Trigonal Mn2TiVO6 from first principles

The starting structure is that of CrVO3 (R3c), with Cr replaced by equal parts of Mn and Ti and half of the V replaced by Mn in one ordered arrangement.

Structure relaxed by PBE in our DFT code. Also run on that structure: the hybrid HSE06 (our DFT code) and PBEsol+U (VASP; U = 3 eV on Ti d, U = 4 eV on V d, U = 3.9 eV on Mn d).

Computing times, on virtual CPUs of a shared Intel Xeon (Granite Rapids) server
Method | k-points | One run
PBE (our DFT code) | 8×8×8 | 2.9 min on 4 CPUs
PBEsol+U (VASP) | 8×8×8 | not given
r2SCAN+rVV10 (our DFT code) | 8×8×8 | 3.9 min on 4 CPUs
HSE06 (our DFT code) | 4×4×4 | 5.4 min on 2 CPUs
One run is the wall time to compute the 10-atom cell from scratch, at fixed geometry with those k-points, plus any analysis of its bands, orbitals and charges, which differs between methods.

The formation energy's elemental references include antiferromagnetic fcc Mn. Bulk Mn2TiVO6 was computed with one antiparallel order, which can lower its symmetry. At its relaxed geometry under PBE, the parallel order ends about 70 meV per magnetic atom higher, and no other order was tried.

{"space_group": "R3 (No. 146, hexagonal axes)", "abc_angstrom": [5.085, 5.085, 14.189], "angles": [90, 90, 120], "sites": [["O", "9b", 0.0131, 0.3159, 0.2558], ["O", "9b", 0.6419, 0.0139, 0.0791], ["Ti", "3a", 0, 0, 0.6472], ["V", "3a", 0, 0, 0.3511], ["Mn", "3a", 0, 0, 0.8536], ["Mn", "3a", 0, 0, 0.1436]]}

Method | Band gap (eV) | Formation energy (eV/atom) | Spin moment per atom (μB) | Volume per atom (Å³)
PBE | n/a | −2.191 | 0.10 | 10.59
HSE06 | 1.57 | n/a | 0.10 | n/a
PBEsol+U | 0.98 | n/a | 0.10 | n/a

Local-orbital PBE in the program SIESTA disagrees on the band gap, giving 0.00 eV. r2SCAN+rVV10 in our DFT code disagrees on the band gap, giving 0.23 eV.

At 0 K, the machine-learned potential PET-OMat-S finds it unstable, with imaginary vibration at the zone centre (down to 66i cm⁻¹).